Relaxed structures: Zr3TiIn3Se8

One point defect at a time was put into Zr3TiIn3Se8: In vacancy; Ne interstitial. The perfect cell has 30 atoms. Its lattice was held, and the atoms relaxed.

Zr3TiIn3Se8 (R-3m), relaxed in r2SCAN:
{"group": "R-3m", "cell": {"a": 7.491, "c": 23.982}, "sites": [["In", "9d", 0, 0.5, 0.5], ["Se", "6c", 0, 0, 0.2649], ["Se", "18h", 0.0096, 0.5048, 0.733], ["Ti", "3a", 0, 0, 0], ["Zr", "9e", 0, 0.5, 0]]}

Zr3TiIn3Se8 (R-3m), relaxed in r2SCAN+D3(BJ):
{"group": "R-3m", "cell": {"a": 7.44, "c": 23.592}, "sites": [["In", "9d", 0, 0.5, 0.5], ["Se", "6c", 0, 0, 0.2635], ["Se", "18h", 0.0092, 0.5046, 0.7344], ["Ti", "3a", 0, 0, 0], ["Zr", "9e", 0, 0.5, 0]]}

A neutral In vacancy in Zr3TiIn3Se8 (R-3m), 30-atom cell, relaxed in r2SCAN:
{"group": "C2/m", "cell": {"a": 12.974, "b": 7.491, "c": 16.563, "beta": 105.14}, "sites": [["In", "2d", 0, 0.5, 0.5], ["In", "4e", 0.25, 0.25, 0], ["In", "4f", 0.25, 0.25, 0.5], ["Se", "4i", 0.1146, 0, 0.8549], ["Se", "4i", 0.1186, 0.5, 0.851], ["Se", "4i", 0.12, 0.5, 0.3503], ["Se", "4i", 0.1241, 0, 0.3477], ["Se", "8j", 0.1325, 0.2567, 0.6523], ["Se", "8j", 0.1395, 0.2419, 0.1496], ["Ti", "4i", 0.2463, 0.5, 0.7509], ["Zr", "4i", 0.2478, 0, 0.7535], ["Zr", "8j", 0.0031, 0.2502, 0.2473]]}

A neutral In vacancy in Zr3TiIn3Se8 (R-3m), 30-atom cell, relaxed in PBEsol:
{"group": "C2/m", "cell": {"a": 12.693, "b": 7.328, "c": 16.29, "beta": 105.05}, "sites": [["In", "2d", 0, 0.5, 0.5], ["In", "4e", 0.25, 0.25, 0], ["In", "4f", 0.25, 0.25, 0.5], ["Se", "4i", 0.1158, 0, 0.8583], ["Se", "4i", 0.1205, 0.5, 0.854], ["Se", "4i", 0.1209, 0.5, 0.3537], ["Se", "4i", 0.1252, 0, 0.3507], ["Se", "8j", 0.1321, 0.2571, 0.6492], ["Se", "8j", 0.1385, 0.2406, 0.1468], ["Ti", "4i", 0.2461, 0.5, 0.7506], ["Zr", "4i", 0.2479, 0, 0.7536], ["Zr", "8j", 0.0027, 0.2503, 0.2474]]}

A neutral Ne interstitial in Zr3TiIn3Se8 (R-3m), 30-atom cell, relaxed in r2SCAN:
{"group": "R-3m", "cell": {"a": 7.491, "c": 47.964}, "sites": [["In", "9d", 0, 0.5, 0.5], ["In", "9e", 0, 0.5, 0], ["Ne", "3b", 0, 0, 0.5], ["Se", "6c", 0, 0, 0.1171], ["Se", "6c", 0, 0, 0.3821], ["Se", "18h", 0.0086, 0.5043, 0.3829], ["Se", "18h", 0.0117, 0.5059, 0.8842], ["Ti", "6c", 0, 0, 0.2509], ["Zr", "18h", 0.0003, 0.5001, 0.7496]]}

A neutral Ne interstitial in Zr3TiIn3Se8 (R-3m), 30-atom cell, relaxed in PBEsol:
{"group": "R-3m", "cell": {"a": 7.328, "c": 47.192}, "sites": [["In", "9d", 0, 0.5, 0.5], ["In", "9e", 0, 0.5, 0], ["Ne", "3a", 0, 0, 0], ["Se", "6c", 0, 0, 0.119], ["Se", "6c", 0, 0, 0.3817], ["Se", "18h", 0.0092, 0.5046, 0.8819], ["Se", "18h", 0.0133, 0.5066, 0.3833], ["Ti", "6c", 0, 0, 0.249], ["Zr", "18h", 0.0002, 0.5001, 0.2496]]}

A neutral Ne interstitial in Zr3TiIn3Se8 (R-3m), 30-atom cell, relaxed in r2SCAN+D3(BJ):
{"group": "R-3m", "cell": {"a": 7.44, "c": 47.184}, "sites": [["In", "9d", 0, 0.5, 0.5], ["In", "9e", 0, 0.5, 0], ["Ne", "3b", 0, 0, 0.5], ["Se", "6c", 0, 0, 0.1179], ["Se", "6c", 0, 0, 0.3814], ["Se", "18h", 0.008, 0.504, 0.3822], ["Se", "18h", 0.0117, 0.5059, 0.8836], ["Ti", "6c", 0, 0, 0.2509], ["Zr", "18h", 0.0003, 0.5002, 0.7496]]}
